Relaxed structures: BaTiNiAs2

Films of BaTiNiAs2 with (100) faces were cut to different thicknesses. Each has the bulk's composition, and bare surfaces. The in-plane lattice was held at the bulk's, and all atoms relaxed.

The (100) surface of BaTiNiAs2 (I-4m2), 6.0 Å film, spin-polarized, relaxed in r2SCAN:
15
Lattice="4.0204 0 0 0 13.4674 0 0 0 16.9865" pbc="T T F"
As 2.01 11.045 6.254
Ba 2.01 6.925 6.423
As 2.01 2.064 6.645
Ti 0 3.431 6.689
Ni 0 10.059 6.759
Ni 2.01 3.733 8.493
As 0 5.126 8.493
As 0 8.495 8.493
Ti 2.01 10.011 8.493
Ba 0 13.329 8.493
Ni 0 10.059 10.228
As 2.01 2.064 10.342
Ti 0 3.431 10.297
Ba 2.01 6.925 10.564
As 2.01 11.045 10.733

The (100) surface of BaTiNiAs2 (I-4m2), 6.0 Å film, spin-polarized, relaxed in PBEsol:
15
Lattice="3.9866 0 0 0 13.1427 0 0 0 16.9865" pbc="T T F"
As 1.993 10.757 6.234
Ba 1.993 6.762 6.383
As 1.993 1.997 6.701
Ti 0 3.378 6.729
Ni 0 9.79 6.762
Ni 1.993 3.702 8.493
As 0 5.094 8.493
As 0 8.243 8.493
Ti 1.993 9.756 8.493
Ba 0 12.979 8.493
Ni 0 9.79 10.225
As 1.993 1.997 10.286
Ti 0 3.378 10.258
Ba 1.993 6.762 10.604
As 1.993 10.757 10.753

The (100) surface of BaTiNiAs2 (I-4m2), 8.0 Å film, spin-polarized, relaxed in r2SCAN:
20
Lattice="4.0204 0 0 0 13.4674 0 0 0 18.9798" pbc="T T F"
As 2.01 2.108 5.915
Ti 0 3.487 6.095
As 2.01 10.777 6.742
Ba 2.01 7.255 6.858
Ni 0 9.848 7.408
Ba 0 13.39 7.528
Ni 2.01 3.581 7.917
As 0 5.019 8.059
Ti 2.01 10.051 9.157
As 0 8.555 9.379
As 2.01 1.821 9.601
Ti 0 3.317 9.823
As 2.01 11.753 10.921
Ni 0 10.314 11.062
Ba 2.01 6.656 11.452
Ni 2.01 3.114 11.572
Ba 0 0.522 12.122
As 0 4.043 12.237
Ti 2.01 10.221 12.884
As 0 8.842 13.065

The (100) surface of BaTiNiAs2 (I-4m2), 8.0 Å film, spin-polarized, relaxed in PBEsol (doubtful):
20
Lattice="3.9866 0 0 0 13.1427 0 0 0 18.9798" pbc="T T F"
As 1.993 2.105 6.192
Ti 0 3.469 6.441
As 1.993 10.483 6.628
Ba 1.993 7.062 6.75
Ni 0 9.493 7.334
Ba 0 12.922 7.704
Ni 1.993 3.633 8.112
As 0 5.065 8.352
Ti 1.993 9.767 9.031
As 0 8.285 9.339
As 1.993 1.714 9.641
Ti 0 3.196 9.949
As 1.993 11.636 10.628
Ni 0 10.204 10.868
Ba 1.993 6.35 11.276
Ni 1.993 2.922 11.645
Ba 0 0.491 12.23
As 0 3.912 12.352
Ti 1.993 10.04 12.539
As 0 8.676 12.788

The (100) surface of BaTiNiAs2 (I-4m2), 10.0 Å film, spin-polarized, relaxed in r2SCAN:
25
Lattice="4.0204 0 0 0 13.4674 0 0 0 20.9731" pbc="T T F"
As 2.01 11.135 6.335
As 2.01 2.023 6.489
Ti 0 3.381 6.57
Ba 2.01 6.891 6.578
Ni 0 10.059 6.804
Ba 0 13.385 8.16
Ni 2.01 3.527 8.458
As 0 4.903 8.475
As 0 8.582 8.614
Ti 2.01 10.079 8.561
As 2.01 2.017 10.487
Ti 0 3.409 10.487
Ba 2.01 6.672 10.487
Ni 0 10.142 10.487
As 2.01 11.644 10.487
As 0 8.582 12.359
Ti 2.01 10.079 12.412
Ni 2.01 3.527 12.515
As 0 4.903 12.498
Ba 0 13.385 12.813
Ni 0 10.059 14.169
Ti 0 3.381 14.403
Ba 2.01 6.891 14.395
As 2.01 2.023 14.484
As 2.01 11.135 14.638

The (100) surface of BaTiNiAs2 (I-4m2), 10.0 Å film, spin-polarized, relaxed in PBEsol (doubtful):
25
Lattice="3.9866 0 0 0 13.1427 0 0 0 20.9731" pbc="T T F"
As 1.993 10.845 6.349
As 1.993 1.944 6.505
Ti 0 3.312 6.587
Ba 1.993 6.79 6.583
Ni 0 9.78 6.856
Ba 0 13.062 8.181
Ni 1.993 3.424 8.472
As 0 4.804 8.486
Ti 1.993 9.848 8.609
As 0 8.345 8.676
As 1.993 1.92 10.487
Ti 0 3.32 10.487
Ba 1.993 6.475 10.487
Ni 0 9.951 10.487
As 1.993 11.453 10.487
As 0 8.345 12.297
Ti 1.993 9.848 12.364
Ni 1.993 3.424 12.501
As 0 4.804 12.488
Ba 0 13.062 12.792
Ni 0 9.78 14.117
Ti 0 3.312 14.386
Ba 1.993 6.79 14.39
As 1.993 1.944 14.468
As 1.993 10.845 14.624

The (100) surface of BaTiNiAs2 (I-4m2), 12.0 Å film, spin-polarized, relaxed in r2SCAN:
30
Lattice="4.0204 0 0 0 13.4674 0 0 0 22.9663" pbc="T T F"
As 2.01 10.927 6.332
As 2.01 2.079 6.396
Ti 0 3.454 6.549
Ba 2.01 6.977 6.605
Ni 0 9.91 6.902
Ba 0 13.301 7.874
Ni 2.01 3.623 8.324
As 0 5.034 8.444
Ti 2.01 9.987 8.624
As 0 8.53 8.8
As 2.01 2.034 10.224
Ti 0 3.456 10.341
As 2.01 11.536 10.516
Ni 0 10.11 10.644
Ba 2.01 6.782 10.794
Ba 0 0.048 12.172
Ni 2.01 3.377 12.322
As 0 4.802 12.45
Ti 2.01 10.189 12.625
As 0 8.768 12.742
As 2.01 1.796 14.167
Ti 0 3.253 14.342
As 2.01 11.768 14.523
Ni 0 10.357 14.642
Ba 2.01 6.568 15.092
Ni 2.01 3.176 16.064
Ba 0 0.244 16.362
Ti 2.01 10.187 16.417
As 0 4.193 16.634
As 0 8.812 16.571

The (100) surface of BaTiNiAs2 (I-4m2), 12.0 Å film, spin-polarized, relaxed in PBEsol (doubtful):
30
Lattice="3.9866 0 0 0 13.1427 0 0 0 22.9663" pbc="T T F"
As 1.993 10.682 6.35
As 1.993 2.023 6.491
Ti 0 3.405 6.639
Ba 1.993 6.824 6.575
Ni 0 9.634 6.93
Ba 0 12.947 7.947
Ni 1.993 3.574 8.395
As 0 4.986 8.506
Ti 1.993 9.72 8.631
As 0 8.255 8.808
As 1.993 1.959 10.241
Ti 0 3.382 10.369
As 1.993 11.281 10.496
Ni 0 9.855 10.626
Ba 1.993 6.615 10.802
Ba 0 0.044 12.165
Ni 1.993 3.283 12.341
As 0 4.71 12.471
Ti 1.993 9.954 12.597
As 0 8.53 12.725
As 1.993 1.684 14.158
Ti 0 3.148 14.335
As 1.993 11.557 14.461
Ni 0 10.146 14.572
Ba 1.993 6.376 15.02
Ni 1.993 3.062 16.037
Ti 1.993 9.976 16.327
Ba 0 0.253 16.391
As 0 8.595 16.475
As 0 4.111 16.616
